Relaxed structures: Cs2Li3Br5

In Cs2Li3Br5, one Br atom in 15 (4-fold site) was replaced by S, Se or Te. All runs used one cell of 30 atoms, in which the atoms and the lattice relaxed.

Cs2Li3Br5 (C2/m), relaxed in PBEsol (GPAW):
{"group": "C2/m", "cell": {"a": 15.504, "b": 4.344, "c": 9.952, "beta": 114.93}, "sites": [["Br", "2d", 0, 0.5, 0.5], ["Br", "4i", 0.099, 0.5, 0.9402], ["Br", "4i", 0.1342, 0, 0.2972], ["Cs", "4i", 0.1855, 0, 0.7271], ["Li", "2a", 0, 0, 0], ["Li", "4i", 0.0499, 0.5, 0.2914]]}

S substituting for Br (4-fold site) in Cs2Li3Br5 (C2/m), 1 in 15, spin-polarized, relaxed in HSE06 (our DFT code):
30
Lattice="-4.2051 0 9.1499 7.8028 -6.77 0.0014 7.8028 6.77 0.0014" pbc="T T T"
S 6.382 0 0.453
Br 5.91 -4.257 0.587
Br 5.91 4.257 0.587
Cs 11.568 0 2.455
Li 7.305 -4.457 2.63
Cs 3.693 -2.254 2.595
Br 0.688 0 2.561
Li 7.391 0 2.623
Cs 3.693 2.254 2.595
Li 7.305 4.457 2.63
Br 8.621 -2.278 2.843
Br 8.621 2.278 2.843
Br 5.702 -4.565 4.572
Br 5.69 0 4.566
Br 5.702 4.565 4.572
Br 2.861 -2.304 6.407
Br 2.861 2.304 6.407
Li 4.113 -4.555 6.514
Li 4.033 0 6.476
Li 4.113 4.555 6.514
Cs 7.644 -2.269 6.612
Cs -0.021 0 6.617
Br 10.634 0 6.616
Cs 7.644 2.269 6.612
Br 5.522 -4.635 8.561
Br 5.522 4.635 8.561
Br 5.139 0 8.68
Li -3.679 0 9.038
Li 3.164 -2.195 9.143
Li 3.164 2.195 9.143

S substituting for Br (4-fold site) in Cs2Li3Br5 (C2/m), 1 in 15, spin-polarized, relaxed in PBEsol (GPAW):
30
Lattice="-4.091 0 8.9325 7.6446 -6.6169 0.026 7.6446 6.6169 0.026" pbc="T T T"
Li 7.41 -2.256 0.052
Li 7.41 2.256 0.052
S 6.289 0 0.395
Br 5.859 -4.427 0.558
Br 5.859 4.427 0.558
Cs 3.763 -2.214 2.457
Cs 11.312 0 2.539
Cs 3.763 2.214 2.457
Li 7.274 -4.434 2.623
Br 0.892 0 2.646
Li 7.267 0 2.567
Li 7.274 4.434 2.623
Br 8.502 -2.243 2.772
Br 8.502 2.243 2.772
Br 5.629 -4.464 4.499
Br 5.587 0 4.492
Br 5.629 4.464 4.499
Br 2.716 -2.269 6.205
Br 2.716 2.269 6.205
Li 3.841 0 6.339
Br 10.341 0 6.347
Li 3.978 -4.443 6.362
Li 3.978 4.443 6.362
Cs 7.465 -2.213 6.499
Cs 7.465 2.213 6.499
Cs -0.072 0 6.567
Br 5.328 -4.441 8.447
Br 5.328 4.441 8.447
Br 5.066 0 8.516
Li -3.998 0 8.92

S substituting for Br (4-fold site) in Cs2Li3Br5 (C2/m), 1 in 15, spin-polarized, relaxed in r2SCAN (our DFT code):
30
Lattice="-4.1908 0 9.0969 7.7891 -6.6392 0.0073 7.7891 6.6392 0.0073" pbc="T T T"
Li 7.493 -2.22 0.03
Li 7.493 2.22 0.03
S 6.34 0 0.463
Br 5.974 -4.374 0.574
Br 5.974 4.374 0.574
Cs 3.762 -2.213 2.501
Cs 11.505 0 2.515
Cs 3.762 2.213 2.501
Li 7.377 0 2.623
Li 7.342 -4.426 2.668
Br 0.815 0 2.681
Li 7.342 4.426 2.668
Br 8.622 -2.248 2.817
Br 8.622 2.248 2.817
Br 5.691 0 4.542
Br 5.707 -4.464 4.556
Br 5.707 4.464 4.556
Br 2.807 -2.262 6.328
Br 2.807 2.262 6.328
Li 4.081 -4.458 6.449
Li 3.992 0 6.41
Br 10.573 0 6.437
Li 4.081 4.458 6.449
Cs 7.626 -2.215 6.605
Cs -0.052 0 6.624
Cs 7.626 2.215 6.605
Br 5.43 -4.496 8.543
Br 5.43 4.496 8.543
Br 5.145 0 8.619
Li -3.961 0 9.063

Se substituting for Br (4-fold site) in Cs2Li3Br5 (C2/m), 1 in 15, spin-polarized, relaxed in HSE06 (our DFT code):
30
Lattice="-4.1828 0 9.1931 7.801 -6.6827 0.0199 7.801 6.6827 0.0199" pbc="T T T"
Li 7.594 -2.354 0.04
Li 7.594 2.354 0.04
Se 6.289 0 0.455
Br 5.997 -4.446 0.611
Br 5.997 4.446 0.611
Cs 3.778 -2.236 2.534
Cs 3.778 2.236 2.534
Cs 11.517 0 2.556
Li 7.349 -4.469 2.708
Br 0.818 0 2.672
Li 7.392 0 2.708
Li 7.349 4.469 2.708
Br 8.625 -2.277 2.816
Br 8.625 2.277 2.816
Br 5.717 -4.492 4.611
Br 5.703 0 4.622
Br 5.717 4.492 4.611
Br 2.84 -2.286 6.441
Br 2.84 2.286 6.441
Li 4.102 -4.49 6.525
Li 4.015 0 6.527
Li 4.102 4.49 6.525
Br 10.61 0 6.568
Cs 7.647 -2.239 6.701
Cs -0.064 0 6.654
Cs 7.647 2.239 6.701
Br 5.422 -4.508 8.632
Br 5.422 4.508 8.632
Br 5.186 0 8.713
Li -4.03 0 9.162

Se substituting for Br (4-fold site) in Cs2Li3Br5 (C2/m), 1 in 15, spin-polarized, relaxed in PBEsol (GPAW):
30
Lattice="-4.0896 0 8.979 7.6494 -6.6163 0.0296 7.6494 6.6163 0.0296" pbc="T T T"
Li 7.492 -2.349 0.051
Li 7.492 2.349 0.051
Se 6.198 0 0.405
Br 5.87 -4.462 0.572
Br 5.87 4.462 0.572
Cs 3.776 -2.203 2.463
Cs 3.776 2.203 2.463
Li 7.276 -4.438 2.646
Cs 11.317 0 2.558
Li 7.276 4.438 2.646
Br 0.897 0 2.654
Li 7.286 0 2.658
Br 8.518 -2.253 2.789
Br 8.518 2.253 2.789
Br 5.625 -4.446 4.515
Br 5.593 0 4.55
Br 5.625 4.446 4.515
Br 2.72 -2.273 6.237
Br 2.72 2.273 6.237
Li 3.982 -4.441 6.384
Li 3.842 0 6.395
Br 10.353 0 6.379
Li 3.982 4.441 6.384
Cs -0.1 0 6.53
Cs 7.477 -2.215 6.551
Cs 7.477 2.215 6.551
Br 5.322 -4.424 8.483
Br 5.322 4.424 8.483
Br 5.082 0 8.566
Li -4.052 0 8.976

Se substituting for Br (4-fold site) in Cs2Li3Br5 (C2/m), 1 in 15, spin-polarized, relaxed in r2SCAN (our DFT code):
30
Lattice="-4.19 0 9.1373 7.7955 -6.6263 0.0111 7.7955 6.6263 0.0111" pbc="T T T"
Li 7.623 -2.343 0.03
Li 7.623 2.343 0.03
Se 6.27 0 0.452
Br 5.999 -4.454 0.59
Br 5.999 4.454 0.59
Cs 3.786 -2.212 2.497
Cs 11.494 0 2.549
Cs 3.786 2.212 2.497
Li 7.356 -4.44 2.7
Br 0.848 0 2.711
Li 7.392 0 2.699
Li 7.356 4.44 2.7
Br 8.633 -2.259 2.828
Br 8.633 2.259 2.828
Br 5.71 -4.447 4.574
Br 5.696 0 4.588
Br 5.71 4.447 4.574
Br 2.804 -2.265 6.346
Br 2.804 2.265 6.346
Br 10.582 0 6.45
Li 4.082 -4.446 6.462
Li 3.987 0 6.456
Li 4.082 4.446 6.462
Cs -0.083 0 6.611
Cs 7.637 -2.212 6.651
Cs 7.637 2.212 6.651
Br 5.401 -4.445 8.581
Br 5.179 0 8.65
Br 5.401 4.445 8.581
Li -4.115 0 9.127

Te substituting for Br (4-fold site) in Cs2Li3Br5 (C2/m), 1 in 15, spin-polarized, relaxed in HSE06 (our DFT code):
30
Lattice="-4.199 0 9.2789 7.8314 -6.6884 0.0201 7.8314 6.6884 0.0201" pbc="T T T"
Li 7.742 -2.537 0.028
Li 7.742 2.537 0.028
Te 6.222 0 0.421
Br 6.04 -4.529 0.634
Br 6.04 4.529 0.634
Cs 3.778 -2.246 2.586
Cs 11.538 0 2.582
Cs 3.778 2.246 2.586
Br 0.828 0 2.709
Li 7.372 -4.483 2.753
Li 7.438 0 2.845
Li 7.372 4.483 2.753
Br 8.665 -2.295 2.854
Br 8.665 2.295 2.854
Br 5.726 -4.484 4.639
Br 5.726 4.484 4.639
Br 5.734 0 4.706
Br 2.857 -2.301 6.462
Br 2.857 2.301 6.462
Li 4.118 -4.492 6.562
Cs -0.099 0 6.583
Li 4.037 0 6.616
Br 10.656 0 6.621
Li 4.118 4.492 6.562
Cs 7.684 -2.246 6.789
Cs 7.684 2.246 6.789
Br 5.415 -4.473 8.698
Br 5.415 4.473 8.698
Br 5.286 0 8.761
Li 11.457 0 9.313

Te substituting for Br (4-fold site) in Cs2Li3Br5 (C2/m), 1 in 15, spin-polarized, relaxed in PBEsol (GPAW):
30
Lattice="-4.1089 0 9.0663 7.6738 -6.6349 0.0245 7.6738 6.6349 0.0245" pbc="T T T"
Li 7.604 -2.49 0.05
Li 7.604 2.49 0.05
Te 6.115 0 0.384
Br 5.896 -4.505 0.587
Br 5.896 4.505 0.587
Cs 3.754 -2.215 2.518
Cs 3.754 2.215 2.518
Cs 11.347 0 2.565
Li 7.279 -4.451 2.676
Br 0.877 0 2.676
Li 7.279 4.451 2.676
Br 8.549 -2.272 2.804
Li 7.329 0 2.797
Br 8.549 2.272 2.804
Br 5.621 -4.436 4.536
Br 5.621 4.436 4.536
Br 5.611 0 4.632
Br 2.741 -2.291 6.274
Br 2.741 2.291 6.274
Li 3.992 -4.462 6.424
Cs -0.13 0 6.436
Br 10.379 0 6.426
Li 3.992 4.462 6.424
Li 3.859 0 6.485
Cs 7.502 -2.233 6.635
Cs 7.502 2.233 6.635
Br 5.33 -4.455 8.536
Br 5.33 4.455 8.536
Br 5.153 0 8.625
Li 11.237 0 9.114

Te substituting for Br (4-fold site) in Cs2Li3Br5 (C2/m), 1 in 15, spin-polarized, relaxed in r2SCAN (our DFT code):
30
Lattice="-4.2104 0 9.2237 7.8302 -6.6399 0.0098 7.8302 6.6399 0.0098" pbc="T T T"
Li 7.758 -2.505 0.025
Li 7.758 2.505 0.025
Te 6.186 0 0.424
Br 6.038 -4.514 0.609
Br 6.038 4.514 0.609
Cs 3.77 -2.229 2.559
Cs 11.531 0 2.564
Cs 3.77 2.229 2.559
Li 7.373 -4.454 2.735
Br 0.842 0 2.741
Li 7.373 4.454 2.735
Li 7.447 0 2.83
Br 8.675 -2.279 2.859
Br 8.675 2.279 2.859
Br 5.716 -4.439 4.6
Br 5.716 4.439 4.6
Br 5.728 0 4.667
Br 2.833 -2.278 6.386
Br 2.833 2.278 6.386
Li 4.099 -4.459 6.503
Cs -0.116 0 6.529
Li 4.024 0 6.545
Br 10.627 0 6.502
Li 4.099 4.459 6.503
Cs 7.679 -2.232 6.734
Cs 7.679 2.232 6.734
Br 5.408 -4.451 8.642
Br 5.408 4.451 8.642
Br 5.276 0 8.706
Li 11.44 0 9.238
